Trigonal Ti2MnFe9N3 from first principles

This crystal was modelled from MnFe3N (Pm-3m; itself made from Fe4N by substitution) by replacing 66.7% of the Mn by Ti in an ordered pattern.

We optimised the atoms and lattice with plane-wave PBEsol in VASP, keeping the symmetry. For comparison we relaxed it with the machine-learned potential MACE-MPA-0.

Computing times, on virtual CPUs of a shared server
Method | k-points | One run
PBEsol (VASP) | 7×7×5 | 2.5 min on 16 CPUs
rSCAN (VASP) | 7×7×5 | 5.2 min on 16 CPUs
MACE-MPA-0 | n/a | under 1 s on 1 CPU
One run is the wall time to compute the 15-atom cell from scratch, at fixed geometry with those k-points, plus any analysis of its bands, orbitals and charges, which differs between methods.

The density of states is a broadened average over interpolated bands, and can be 20% or more from the value at the Fermi level itself. The formation energy's elemental references include antiferromagnetic fcc Mn. The spins were started parallel, and another order may lie lower.

Property | PBEsol | MACE-MPA-0
Formation energy (eV/atom) | −0.307 | −0.214
Spin moment per atom (μB) | 0.52 | n/a
Volume per atom (Å³) | 10.11 | 10.74
Bulk modulus (GPa) | n/a | 190
Density of states within 0.4 eV of E_F (states/eV per atom) | 0.94 | n/a

It has no band gap in PBEsol, and the states at the Fermi level are mainly Fe d.

At 0 K, MACE-MPA-0 finds a vibration that is very soft or unstable.

data_Ti2MnFe9N3
_symmetry_space_group_name_H-M 'P-3m1'
_symmetry_Int_Tables_number 164
_cell_length_a 5.229
_cell_length_b 5.229
_cell_length_c 6.404
_cell_angle_alpha 90
_cell_angle_beta 90
_cell_angle_gamma 120
loop_
_atom_site_label
_atom_site_fract_x
_atom_site_fract_y
_atom_site_fract_z
N1 0.3333 0.6667 0.1645
N2 0 0 0.5
Mn1 0 0 0
Ti1 0.6667 0.3333 0.3345
Fe1 0 0.5 0
Fe2 0.1695 0.3389 0.3385